Trigonal V2Co from first principles

This crystal was modelled from V2Fe (P-3m1) by replacing Fe by Co.

Structure relaxed by r2SCAN in the program VASP. Also run on that structure: PBEsol+SOC (VASP). Relaxed separately: PBEsol (VASP) and the machine-learned potential PET-OMat-S.

Computing times, on virtual CPUs of a shared AMD EPYC server
Method | k-points | One run
r2SCAN (VASP) | 10×10×7 | not given
r2SCAN (GPAW) | 10×10×7 | 6.4 min on 8 CPUs
PBEsol (VASP) | 10×10×7 | not given
PBEsol+SOC (VASP) | 10×10×7 | not given
RPA@PBEsol (VASP) | n/a | not given
PET-OMat-S | n/a | under 1 s on 1 CPU
One run is the wall time to compute the 6-atom cell from scratch, at fixed geometry with those k-points, plus any analysis of its bands, orbitals and charges, which differs between methods. The RPA's time for a cell covers about twenty starts of its program, on the primitive cell and several k-meshes, which count as one run.

r2SCAN tends to overstate a metal's moments. The density of states is a broadened average over interpolated bands, and can be 20% or more from the value at the Fermi level itself. Bulk V2Co was computed with parallel spins. At its relaxed geometry under PBEsol, the lower of two antiparallel starts ends about 20 meV per magnetic atom higher, and no other order was tried. That test may not hold for r2SCAN, which finds much larger moments.

The crystal is trigonal (P-3m1). Its primitive cell in fractional coordinates:
a, b, c = 4.123, 4.123, 5.006 Å; α, β, γ = 90°, 90°, 120°
V 0 0 0
V 0 0 0.5
V 0.3333 0.6667 0.1641
V 0.6667 0.3333 0.8359
Co 0.3333 0.6667 0.6596
Co 0.6667 0.3333 0.3404

Formation energy (eV/atom): PBEsol gives −0.109, PET-OMat-S gives −0.096
Spin moment per atom (μB): PBEsol gives 0.31, PBEsol+SOC gives 0.32
Volume per atom (Å³): PBEsol gives 11.84, PET-OMat-S gives 12.36
Bulk modulus (GPa): PET-OMat-S gives 177
Density of states at E_F (states/eV per atom): PBEsol gives 1.11, PBEsol+SOC gives 1.13

r2SCAN-L in the program VASP has no result, as it failed a test of convergence.

At 0 K, PET-OMat-S finds no imaginary vibration in a supercell of 48 atoms. The RPA's numerical error is about 5 meV per atom in a crystal with a clear gap and 15 in one without (40 in a magnetic metal), or at times three times that, so it doesn't resolve smaller differences. Its formation energies count from magnetic elements whose own energies can be 0.1 to 0.2 eV per atom off. In RPA@PBEsol (VASP), at the r2SCAN geometry and so with some strain energy, this crystal's formation energy from the elements is −0.074 eV/atom.